Relaxed structures: Sn4GeS3Te2

Biaxial strain was applied to Sn4GeS3Te2 in the (0001) plane. Positive strain is tensile. Indices refer to the conventional cell of the ordered crystal (R3m). The atoms and the rest of the lattice relaxed, so that the only stress is the imposed one.

Sn4GeS3Te2 (R3m), unstable to distortion according to a learned potential, relaxed in PBE:
{"group": "R3m", "cell": {"a": 4.226, "c": 52.676}, "sites": [["Ge", "3a", 0, 0, 0.0045], ["S", "3a", 0, 0, 0.091], ["S", "3a", 0, 0, 0.3057], ["S", "3a", 0, 0, 0.6943], ["Sn", "3a", 0, 0, 0.203], ["Sn", "3a", 0, 0, 0.3967], ["Sn", "3a", 0, 0, 0.6125], ["Sn", "3a", 0, 0, 0.7932], ["Te", "3a", 0, 0, 0.4947], ["Te", "3a", 0, 0, 0.9044]]}

Sn4GeS3Te2 (R3m), -1% biaxial strain in the (0001) plane, relaxed in PBE:
{"group": "R3m", "cell": {"a": 4.184, "c": 53.368}, "sites": [["Ge", "3a", 0, 0, 0.9954], ["S", "3a", 0, 0, 0.3059], ["S", "3a", 0, 0, 0.6945], ["S", "3a", 0, 0, 0.9091], ["Sn", "3a", 0, 0, 0.2066], ["Sn", "3a", 0, 0, 0.3875], ["Sn", "3a", 0, 0, 0.6032], ["Sn", "3a", 0, 0, 0.7969], ["Te", "3a", 0, 0, 0.0957], ["Te", "3a", 0, 0, 0.5053]]}

Sn4GeS3Te2 (R3m), -0.5% biaxial strain in the (0001) plane, relaxed in PBE:
{"group": "R3m", "cell": {"a": 4.205, "c": 53.017}, "sites": [["Ge", "3a", 0, 0, 0.0046], ["S", "3a", 0, 0, 0.0909], ["S", "3a", 0, 0, 0.3056], ["S", "3a", 0, 0, 0.6942], ["Sn", "3a", 0, 0, 0.2031], ["Sn", "3a", 0, 0, 0.3968], ["Sn", "3a", 0, 0, 0.6125], ["Sn", "3a", 0, 0, 0.7933], ["Te", "3a", 0, 0, 0.4947], ["Te", "3a", 0, 0, 0.9044]]}

Sn4GeS3Te2 (R3m), +0.5% biaxial strain in the (0001) plane, relaxed in PBE:
{"group": "R3m", "cell": {"a": 4.247, "c": 52.341}, "sites": [["Ge", "3a", 0, 0, 0.9955], ["S", "3a", 0, 0, 0.3056], ["S", "3a", 0, 0, 0.6942], ["S", "3a", 0, 0, 0.909], ["Sn", "3a", 0, 0, 0.207], ["Sn", "3a", 0, 0, 0.3874], ["Sn", "3a", 0, 0, 0.6034], ["Sn", "3a", 0, 0, 0.7971], ["Te", "3a", 0, 0, 0.0955], ["Te", "3a", 0, 0, 0.5052]]}

Sn4GeS3Te2 (R3m), +1% biaxial strain in the (0001) plane, relaxed in PBE:
{"group": "R3m", "cell": {"a": 4.269, "c": 52.004}, "sites": [["Ge", "3a", 0, 0, 0.0044], ["S", "3a", 0, 0, 0.0911], ["S", "3a", 0, 0, 0.3059], ["S", "3a", 0, 0, 0.6945], ["Sn", "3a", 0, 0, 0.2028], ["Sn", "3a", 0, 0, 0.3965], ["Sn", "3a", 0, 0, 0.6125], ["Sn", "3a", 0, 0, 0.7928], ["Te", "3a", 0, 0, 0.4948], ["Te", "3a", 0, 0, 0.9046]]}

Sn4GeS3Te2 (R3m), +1% biaxial strain in the (0001) plane, other dimensions held, relaxed in PBE:
{"group": "R3m", "cell": {"a": 4.269, "c": 52.676}, "sites": [["Ge", "3a", 0, 0, 0.0048], ["S", "3a", 0, 0, 0.0907], ["S", "3a", 0, 0, 0.3053], ["S", "3a", 0, 0, 0.694], ["Sn", "3a", 0, 0, 0.2032], ["Sn", "3a", 0, 0, 0.397], ["Sn", "3a", 0, 0, 0.6127], ["Sn", "3a", 0, 0, 0.7934], ["Te", "3a", 0, 0, 0.4946], ["Te", "3a", 0, 0, 0.9041]]}
